Computed properties of LiSc2AuO2Te2 (P-4m2)

LiSc2AuO2Te2 was built from LiLa2AuO2Te2 (P-4m2) by replacing La by Sc.

Structure relaxed by r2SCAN in our DFT code. Also run on that structure: the hybrid HSE06 (our DFT code). Relaxed separately: PBEsol (our DFT code) and the machine-learned potential MACE-MPA-0.

Computing times, on virtual CPUs of a shared AMD EPYC server
Method | k-points | One run
r2SCAN (our DFT code) | 9×9×4 | 61 s on 1 CPU
r2SCAN (VASP) | 9×9×4 | not given
PBEsol (our DFT code) | 9×9×4 | 43 s on 1 CPU
revTPSS (VASP) | 9×9×4 | not given
TASK (VASP) | 9×9×4 | not given
HSE06 (our DFT code) | 5×5×2 | 60 s on 1 CPU
MACE-MPA-0 | n/a | under 1 s on 1 CPU
One run is the wall time to compute the 8-atom cell from scratch, at fixed geometry with those k-points, plus any analysis of its bands, orbitals and charges, which differs between methods.

A machine-learned potential finds that this structure, once disturbed, distorts and gains at least 45 meV per atom. Spin-orbit coupling is left out of the properties listed below, though the crystal holds Te. The density of states is a broadened average over interpolated bands, and can be 20% or more from the value at the Fermi level itself.

The crystal is tetragonal (P-4m2). Its primitive cell in extended XYZ format, in Å:
8
Lattice="-3.8455 0 0 0 -3.8455 0 0 0 9.6833" pbc="T T T"
Li 0 0 0
O -1.923 -1.923 4.842
O 0 0 4.842
Te 0 -1.923 7.633
Te -1.923 0 2.051
Sc 0 -1.923 3.914
Sc -1.923 0 5.769
Au -1.923 -1.923 0

At 0 K, PBEsol finds no imaginary vibration at the zone centre, though MACE-MPA-0 finds a vibration that is very soft or unstable.

Property | Method and value
Band gap (eV) | r2SCAN gives 0.09, HSE06 gives 0.54, PBEsol gives 0.00
Formation energy (eV/atom) | r2SCAN gives −1.999, PBEsol gives −1.862, MACE-MPA-0 gives −1.915
Volume per atom (Å³) | r2SCAN gives 17.90, PBEsol gives 17.37, MACE-MPA-0 gives 18.19
Bulk modulus (GPa) | PBEsol gives 81, MACE-MPA-0 gives 67
Density of states at E_F (states/eV per atom) | PBEsol gives 0.11
Shear modulus (GPa) | PBEsol gives 32, MACE-MPA-0 gives 18
Debye temperature from elasticity (K) | PBEsol gives 278, MACE-MPA-0 gives 211
Highest phonon at Γ (cm⁻¹) | PBEsol gives 494, MACE-MPA-0 gives 484